Relaxed structures from a DFT study of interstitial Au in ZrO2 (Pca21)

They can include metastable forms and reference structures, such as a clean host or a free molecule. Learned potentials proposed many of the starting structures, and made any amorphous part.

A periodic cell (AuO64Zr32, charge -3), relaxed in DD-RSH-CAM:
97
Lattice="10.5722 0 0 5.2861 -10.1442 0 5.2861 0 -10.1948" pbc="T T T"
Zr 16.134 -8.881 -10.156
Zr 8.078 -1.102 -10.113
Zr 10.841 -8.98 -10.044
Au 13.577 -8.398 -9.59
O 9.686 -0.191 -9.108
O 11.997 -5.261 -8.999
O 17.314 -5.24 -9.008
O 14.603 -4.968 -8.979
O 9.369 -4.884 -8.957
O 19.981 -10.002 -8.918
O 12.16 -0.114 -8.924
O 6.636 -0.437 -8.711
O 8.612 -7.235 -8.386
O 5.942 -2.973 -8.372
O 11.325 -2.882 -8.45
O 8.647 -2.295 -8.385
O 13.935 -2.26 -8.405
O 16.573 -7.965 -8.308
O 11.13 -8.003 -8.154
Zr 10.387 -6.202 -7.666
Zr 7.715 -3.922 -7.682
Zr 13.057 -3.95 -7.669
Zr 18.4 -8.951 -7.646
Zr 15.509 -6.363 -7.614
Zr 10.452 -1.275 -7.636
Zr 5.098 -1.233 -7.614
Zr 12.815 -8.848 -7.239
O 13.567 -6.9 -7.194
O 9.088 -10.013 -6.363
O 14.363 -9.994 -6.425
O 6.461 -5.284 -6.425
O 11.716 -5.169 -6.409
O 9.098 -4.913 -6.426
O 11.77 -0.21 -6.404
O 14.471 -4.761 -6.337
O 6.37 -0.13 -6.205
O 7.271 -7.998 -5.866
O 9.889 -7.245 -5.889
O 7.195 -2.863 -5.865
O 12.464 -2.845 -5.917
O 4.568 -2.227 -5.811
O 9.822 -2.223 -5.834
O 15.317 -7.243 -5.645
O 12.453 -8.047 -5.368
Zr 8.089 -6.279 -5.174
Zr 16.051 -9.019 -5.141
Zr 13.499 -6.283 -5.121
Zr 5.446 -3.937 -5.104
Zr 10.739 -3.869 -5.095
Zr 8.054 -1.196 -5.087
Zr 13.39 -1.248 -5.112
Zr 10.605 -8.881 -4.926
O 14.674 -10.002 -3.866
O 12.082 -5.233 -3.879
O 9.377 -4.913 -3.9
O 9.361 -10.068 -3.824
O 6.804 -5.27 -3.849
O 14.745 -4.972 -3.808
O 6.733 -0.209 -3.751
O 12.032 -0.219 -3.843
O 8.796 -7.418 -3.555
O 6.011 -8.031 -3.448
O 11.302 -2.867 -3.317
O 6.028 -2.844 -3.344
O 3.377 -2.273 -3.348
O 8.678 -2.189 -3.325
O 14.005 -7.298 -3.173
O 11.276 -7.992 -3.142
Zr 13.075 -8.97 -2.556
Zr 7.774 -8.937 -2.632
Zr 10.464 -6.224 -2.623
Zr 7.739 -3.813 -2.635
Zr 13.109 -3.916 -2.547
Zr 5.133 -1.179 -2.516
Zr 10.442 -1.169 -2.534
Zr 5.275 -6.431 -2.45
O 9.124 -9.951 -1.362
O 7.101 -7.415 -1.422
O 6.447 -5.029 -1.352
O 9.198 -4.736 -1.401
O 14.401 -10.004 -1.319
O 11.816 -5.221 -1.337
O 3.86 -4.932 -1.28
O 1.194 -0.11 -1.273
O 6.487 -0.176 -1.247
O 9.931 -7.137 -0.946
O 1.913 -2.839 -0.772
O 7.219 -2.804 -0.785
O 4.514 -2.245 -0.838
O 12.568 -7.931 -0.715
O 9.894 -2.172 -0.742
O 4.658 -7.274 -0.615
Zr 8.095 -5.989 -0.218
Zr 13.406 -6.242 -0.012
Zr 10.798 -3.863 -0.027
Zr 5.402 -3.831 -0.036
Zr 8.114 -1.165 -0.011

A periodic cell (AuO64Zr32, charge +2, net moment 1 μB), relaxed in HSE06:
97
Lattice="10.5722 0 0 5.2861 -10.1442 0 5.2861 0 -10.1948" pbc="T T T"
Zr 10.658 -8.954 -10.167
Zr 13.431 -1.222 -10.179
Zr 16.403 -8.896 -10.149
Zr 8.087 -1.361 -10.108
Au 13.76 -8.746 -9.912
O 9.658 -0.004 -9.04
O 20.029 -9.99 -8.883
O 17.316 -5.254 -8.917
O 12.029 -5.204 -8.913
O 9.394 -4.891 -8.917
O 14.67 -4.89 -8.917
O 12.218 -0.094 -8.898
O 6.765 -0.252 -8.793
O 11.279 -7.941 -8.361
O 8.679 -7.273 -8.414
O 6.056 -2.883 -8.418
O 11.348 -2.83 -8.423
O 8.696 -2.271 -8.369
O 13.985 -2.227 -8.382
O 16.639 -7.923 -8.344
O 13.87 -7.262 -8.329
Zr 18.436 -8.93 -7.561
Zr 15.724 -6.252 -7.637
Zr 10.403 -6.249 -7.63
Zr 7.773 -3.922 -7.62
Zr 13.067 -3.864 -7.614
Zr 5.156 -1.226 -7.627
Zr 10.463 -1.242 -7.581
Zr 12.874 -8.934 -7.368
O 14.379 -10.006 -6.4
O 6.494 -5.266 -6.364
O 11.788 -5.256 -6.362
O 9.14 -4.917 -6.353
O 14.442 -4.899 -6.373
O 11.77 -0.168 -6.37
O 9.127 -10.01 -6.325
O 6.417 -0.151 -6.264
O 9.819 -7.315 -5.874
O 15.098 -7.308 -5.887
O 12.468 -2.871 -5.857
O 7.205 -7.956 -5.785
O 7.197 -2.866 -5.85
O 4.554 -2.246 -5.845
O 9.848 -2.223 -5.821
O 12.421 -7.92 -5.701
Zr 16 -8.963 -5.127
Zr 8.101 -6.268 -5.065
Zr 13.407 -6.221 -5.078
Zr 5.453 -3.895 -5.093
Zr 10.725 -3.91 -5.071
Zr 8.085 -1.216 -5.065
Zr 13.384 -1.233 -5.09
Zr 10.651 -8.951 -4.982
O 9.33 -10.002 -3.789
O 14.649 -9.968 -3.83
O 6.72 -5.257 -3.815
O 12.01 -5.262 -3.822
O 9.359 -4.914 -3.809
O 14.653 -4.909 -3.829
O 6.714 -0.195 -3.79
O 11.98 -0.22 -3.838
O 5.997 -7.949 -3.33
O 8.695 -7.323 -3.31
O 13.963 -7.274 -3.305
O 6.02 -2.865 -3.302
O 11.303 -2.879 -3.287
O 3.387 -2.24 -3.319
O 8.665 -2.193 -3.283
O 11.295 -7.975 -3.205
Zr 7.708 -8.994 -2.669
Zr 13.104 -8.984 -2.595
Zr 5.141 -6.266 -2.554
Zr 7.767 -3.865 -2.582
Zr 13.064 -3.907 -2.576
Zr 10.44 -6.27 -2.524
Zr 5.129 -1.214 -2.524
Zr 10.43 -1.186 -2.533
O 8.999 -10.079 -1.341
O 14.418 -9.969 -1.258
O 6.526 -5.201 -1.282
O 11.833 -5.248 -1.276
O 3.896 -4.879 -1.287
O 9.183 -4.817 -1.288
O 6.532 -0.191 -1.259
O 1.152 -0.078 -1.253
O 7.163 -7.727 -0.863
O 12.652 -7.91 -0.774
O 1.931 -2.895 -0.782
O 4.568 -2.235 -0.763
O 4.618 -7.251 -0.744
O 9.99 -7.172 -0.684
O 7.239 -2.871 -0.75
O 9.91 -2.187 -0.723
Zr 13.445 -6.19 -0.001
Zr 8.098 -6.007 -0.027
Zr 5.471 -3.865 -0.006
Zr 10.772 -3.892 -0.006

A periodic cell (AuO64Zr32, net moment 1 μB), relaxed in HSE06:
97
Lattice="10.5722 0 0 5.2861 -10.1442 0 5.2861 0 -10.1948" pbc="T T T"
Zr 18.692 -6.246 -10.187
Zr 16.009 -3.873 -10.182
Zr 13.243 -6.285 -10.058
O 19.936 -9.956 -8.972
O 14.651 -9.943 -8.982
O 6.699 -0.178 -8.984
O 11.946 -5.195 -8.914
O 17.292 -5.247 -8.938
O 9.352 -4.863 -8.923
O 14.622 -4.856 -8.888
O 11.999 -0.168 -8.948
O 11.33 -7.901 -8.489
O 8.65 -7.214 -8.385
O 6.021 -2.907 -8.387
O 11.289 -2.831 -8.429
O 8.646 -2.189 -8.404
O 13.939 -2.203 -8.412
O 16.556 -7.96 -8.331
O 13.862 -7.181 -8.211
Zr 5.103 -1.233 -7.751
Zr 13.072 -8.965 -7.69
Zr 18.322 -8.907 -7.707
Zr 10.409 -6.248 -7.694
Zr 15.72 -6.236 -7.695
Zr 13.033 -3.873 -7.657
Zr 10.418 -1.155 -7.689
Zr 7.799 -3.893 -7.641
O 9.11 -10.054 -6.485
O 6.556 -0.304 -6.49
O 14.453 -9.963 -6.414
O 6.531 -5.259 -6.385
O 11.802 -5.241 -6.423
O 14.487 -4.821 -6.383
O 11.79 -0.165 -6.41
O 9.173 -4.947 -6.336
O 9.773 -7.477 -6.064
O 12.548 -8.035 -5.902
O 12.484 -2.839 -5.904
O 7.24 -7.955 -5.814
O 15.223 -7.243 -5.828
O 7.273 -2.898 -5.829
O 4.61 -2.171 -5.847
O 9.873 -2.191 -5.847
Zr 10.674 -9.257 -5.333
Zr 13.566 -6.223 -5.157
Zr 13.354 -1.21 -5.153
Zr 16.039 -8.977 -5.13
Zr 8.089 -6.261 -5.077
Zr 5.498 -3.859 -5.116
Zr 10.749 -3.87 -5.054
Zr 8.138 -1.179 -5.114
Au 11.148 -6.874 -4.396
O 12.276 -4.952 -3.981
O 9.347 -9.963 -3.91
O 14.651 -9.966 -3.87
O 12.001 -0.186 -3.87
O 6.684 -0.066 -3.888
O 6.773 -5.24 -3.83
O 14.789 -4.938 -3.842
O 9.368 -4.824 -3.722
O 5.977 -7.965 -3.298
O 13.873 -7.263 -3.257
O 6.026 -2.832 -3.305
O 11.291 -2.813 -3.285
O 3.381 -2.19 -3.344
O 8.625 -2.156 -3.289
O 8.588 -7.27 -3.233
Zr 7.74 -8.997 -2.587
Zr 7.768 -3.866 -2.551
Zr 10.394 -1.161 -2.584
Zr 5.131 -1.144 -2.59
Zr 13.014 -8.932 -2.473
Zr 5.156 -6.268 -2.54
Zr 13.101 -3.814 -2.525
O 11.064 -8.232 -2.201
Zr 10.181 -6.336 -2.143
O 9.13 -9.988 -1.328
O 14.43 -9.956 -1.319
O 11.745 -5.257 -1.302
O 6.455 -5.233 -1.279
O 3.841 -4.887 -1.289
O 6.569 -0.33 -1.282
O 1.208 -0.175 -1.318
O 9.022 -4.912 -1.16
O 7.23 -7.953 -0.773
O 4.54 -2.207 -0.812
O 9.851 -2.203 -0.75
O 4.607 -7.241 -0.74
O 1.906 -2.864 -0.722
O 7.213 -2.898 -0.72
O 12.697 -8.064 -0.45
O 9.783 -7.182 -0.322
Zr 10.812 -8.957 -0.093
Zr 5.445 -8.96 -0.045
Zr 5.436 -3.845 -0.034
Zr 2.812 -1.171 -0.022
Zr 8.086 -1.188 -0.031

A periodic cell (AuO64Zr32, charge +2, net moment 1 μB), relaxed in DD-RSH-CAM:
97
Lattice="10.5722 0 0 5.2861 -10.1442 0 5.2861 0 -10.1948" pbc="T T T"
Zr 10.653 -8.951 -10.158
Zr 18.733 -6.195 -10.178
Zr 10.76 -3.862 -10.181
Zr 16.05 -3.891 -10.189
Zr 13.432 -1.23 -10.169
Zr 16.425 -8.88 -10.126
Zr 8.082 -1.381 -10.092
Au 13.779 -8.782 -9.915
O 9.69 -0.031 -9.056
O 20.059 -10.011 -8.877
O 12.06 -5.18 -8.903
O 17.34 -5.235 -8.907
O 9.421 -4.914 -8.906
O 14.691 -4.916 -8.911
O 12.262 -0.056 -8.902
O 6.796 -0.242 -8.781
O 11.295 -7.923 -8.381
O 16.657 -7.895 -8.351
O 8.701 -7.296 -8.435
O 13.878 -7.29 -8.358
O 6.076 -2.859 -8.447
O 11.369 -2.799 -8.445
O 8.716 -2.304 -8.39
O 14.007 -2.246 -8.408
Zr 10.409 -6.26 -7.612
Zr 15.721 -6.254 -7.62
Zr 7.769 -3.921 -7.604
Zr 13.073 -3.849 -7.599
Zr 5.168 -1.228 -7.622
Zr 10.46 -1.248 -7.566
Zr 18.443 -8.916 -7.538
Zr 12.867 -8.919 -7.361
O 14.346 -10.021 -6.397
O 6.462 -5.24 -6.351
O 11.763 -5.232 -6.35
O 14.415 -4.913 -6.36
O 11.738 -0.141 -6.371
O 9.1 -10.026 -6.316
O 9.112 -4.938 -6.343
O 6.391 -0.116 -6.265
O 9.791 -7.338 -5.898
O 15.076 -7.325 -5.906
O 7.171 -2.837 -5.879
O 12.445 -2.84 -5.884
O 4.537 -2.262 -5.872
O 7.181 -7.927 -5.804
O 9.823 -2.243 -5.841
O 12.397 -7.889 -5.724
Zr 15.994 -8.951 -5.116
Zr 13.404 -6.224 -5.058
Zr 5.441 -3.879 -5.078
Zr 10.721 -3.899 -5.058
Zr 8.073 -1.221 -5.055
Zr 13.38 -1.239 -5.082
Zr 10.642 -8.937 -4.969
Zr 8.094 -6.275 -5.049
O 9.345 -10.014 -3.78
O 14.659 -9.979 -3.821
O 6.742 -5.236 -3.801
O 12.031 -5.239 -3.811
O 9.381 -4.933 -3.8
O 14.675 -4.926 -3.817
O 6.73 -0.176 -3.791
O 11.995 -0.202 -3.838
O 6.018 -7.93 -3.345
O 8.712 -7.353 -3.336
O 13.982 -7.294 -3.322
O 11.32 -2.857 -3.31
O 6.036 -2.842 -3.319
O 3.405 -2.261 -3.345
O 8.681 -2.213 -3.311
O 11.314 -7.952 -3.231
Zr 7.708 -8.997 -2.656
Zr 13.104 -8.982 -2.585
Zr 7.774 -3.856 -2.564
Zr 13.074 -3.9 -2.561
Zr 5.149 -6.27 -2.538
Zr 10.447 -6.278 -2.505
Zr 5.128 -1.217 -2.506
Zr 10.43 -1.188 -2.523
O 8.935 -10.132 -1.341
O 6.52 -5.194 -1.261
O 11.816 -5.231 -1.269
O 3.883 -4.897 -1.275
O 9.162 -4.838 -1.275
O 6.506 -0.171 -1.253
O 1.11 -0.055 -1.258
O 14.392 -9.983 -1.25
O 7.19 -7.738 -0.857
O 12.645 -7.892 -0.786
O 4.614 -7.269 -0.762
O 12.482 -2.876 -0.801
O 7.22 -2.85 -0.775
O 4.549 -2.265 -0.779
O 9.89 -2.21 -0.752
O 9.993 -7.203 -0.708
Zr 8.096 -6.026 -0.008

A periodic cell (AuO64Zr32, net moment 1 μB), relaxed in DD-RSH-CAM:
97
Lattice="10.5722 0 0 5.2861 -10.1442 0 5.2861 0 -10.1948" pbc="T T T"
Zr 18.692 -6.252 -10.171
Zr 16.001 -3.866 -10.17
Zr 13.237 -6.303 -10.038
O 14.677 -9.962 -8.973
O 19.958 -9.974 -8.961
O 6.728 -0.155 -8.979
O 11.966 -5.179 -8.906
O 17.313 -5.231 -8.929
O 9.371 -4.881 -8.914
O 14.643 -4.874 -8.883
O 12.027 -0.146 -8.936
O 11.352 -7.87 -8.518
O 11.306 -2.809 -8.456
O 16.575 -7.938 -8.352
O 8.673 -7.235 -8.402
O 6.038 -2.885 -8.414
O 8.664 -2.21 -8.426
O 13.956 -2.224 -8.433
O 13.881 -7.199 -8.228
Zr 13.077 -8.957 -7.67
Zr 18.325 -8.897 -7.686
Zr 10.416 -6.25 -7.677
Zr 15.725 -6.239 -7.682
Zr 5.105 -1.241 -7.739
Zr 10.428 -1.159 -7.677
Zr 7.801 -3.886 -7.629
Zr 13.036 -3.868 -7.644
O 9.1 -10.065 -6.467
O 6.528 -0.283 -6.48
O 14.432 -9.981 -6.409
O 6.513 -5.241 -6.377
O 11.775 -5.215 -6.416
O 14.465 -4.838 -6.378
O 11.776 -0.149 -6.398
O 9.144 -4.964 -6.333
O 9.777 -7.488 -6.07
O 12.537 -8.012 -5.919
O 7.255 -2.878 -5.851
O 12.469 -2.816 -5.925
O 4.592 -2.195 -5.877
O 9.857 -2.21 -5.872
O 7.23 -7.934 -5.832
O 15.213 -7.262 -5.846
Zr 10.666 -9.248 -5.319
Zr 16.037 -8.973 -5.117
Zr 8.084 -6.261 -5.067
Zr 13.583 -6.231 -5.136
Zr 5.492 -3.856 -5.109
Zr 8.136 -1.186 -5.104
Zr 13.353 -1.218 -5.136
Zr 10.746 -3.861 -5.047
Au 11.145 -6.854 -4.39
O 12.304 -4.926 -3.992
O 9.368 -9.992 -3.904
O 14.678 -9.993 -3.868
O 12.028 -0.165 -3.862
O 6.703 -0.05 -3.886
O 6.802 -5.219 -3.826
O 14.821 -4.97 -3.843
O 9.39 -4.833 -3.708
O 3.397 -2.216 -3.364
O 5.993 -7.945 -3.323
O 8.606 -7.286 -3.254
O 13.88 -7.285 -3.272
O 6.039 -2.815 -3.33
O 11.302 -2.786 -3.315
O 8.637 -2.175 -3.311
Zr 7.742 -8.987 -2.572
Zr 5.135 -1.154 -2.576
Zr 10.395 -1.165 -2.57
Zr 13.005 -8.927 -2.458
Zr 5.161 -6.278 -2.525
Zr 7.77 -3.861 -2.541
Zr 13.094 -3.805 -2.512
O 11.063 -8.228 -2.202
Zr 10.17 -6.343 -2.13
O 9.11 -10.004 -1.326
O 14.403 -9.977 -1.31
O 6.428 -5.217 -1.271
O 11.71 -5.239 -1.293
O 3.811 -4.905 -1.286
O 6.552 -0.322 -1.262
O 1.186 -0.155 -1.311
O 8.989 -4.941 -1.154
O 7.207 -7.933 -0.799
O 4.59 -7.262 -0.759
O 4.524 -2.23 -0.837
O 9.828 -2.23 -0.78
O 7.199 -2.883 -0.743
O 1.886 -2.84 -0.743
O 12.686 -8.05 -0.463
O 9.758 -7.205 -0.34
Zr 10.812 -8.951 -0.085
Zr 5.44 -8.956 -0.03
Zr 5.433 -3.84 -0.024
Zr 2.817 -1.175 -0.006
Zr 8.079 -1.196 -0.018
